TaNbCo4 (R-3m)

The starting structure is that of NbCo2 (Fd-3m), with 1/2 of the Nb replaced by Ta in one ordered arrangement.

Method
We optimised the atoms and lattice with plane-wave PBEsol in VASP, keeping the symmetry. For comparison we relaxed it with the machine-learned potential PET-OMat-S.

Computing times, on virtual CPUs of a shared server
Method | k-points | One run
PBEsol (VASP) | 8×8×8 | 2.8 min on 16 CPUs
PET-OMat-S | n/a | under 1 s on 1 CPU
One run is the wall time to compute the 12-atom cell from scratch, at fixed geometry with those k-points, plus any analysis of its bands, orbitals and charges, which differs between methods.

The density of states is a broadened average over interpolated bands, and can be 20% or more from the value at the Fermi level itself. The spins were started parallel, and another order may lie lower. The k-mesh alone can make changes of about 3% in the density of states, so its trend here is hardly resolved.

Structure
The crystal is trigonal (R-3m). Its primitive cell in POSCAR format:
TaNbCo4
1.0
0 0 -4.6923
-4.0637 0 -2.3462
1.3546 7.6636 2.3462
Co Nb Ta
8 2 2
Direct
0.5 0.5 0
0.5 0 0
0.2499 0.2499 0.7496
0 0.5 0
0 0 0.5
0 0.5 0.5
0.7501 0.7501 0.2504
0.5 0 0.5
0.9378 0.9378 0.8134
0.0622 0.0622 0.1866
0.5627 0.5627 0.6882
0.4373 0.4373 0.3118

Properties
Property | PBEsol | PET-OMat-S
Formation energy (eV/atom) | −0.230 | −0.189
Spin moment per atom (μB) | 0.07 | n/a
Volume per atom (Å³) | 12.18 | 12.63
Bulk modulus (GPa) | n/a | 210
Density of states within 0.4 eV of E_F (states/eV per atom) | 1.46 | n/a

It has no band gap in PBEsol, and the states at the Fermi level are mainly Co d. In Quantum ESPRESSO, PBEsol converged to another spin state.

Stability
At 0 K, PET-OMat-S finds a vibration that is very soft or unstable.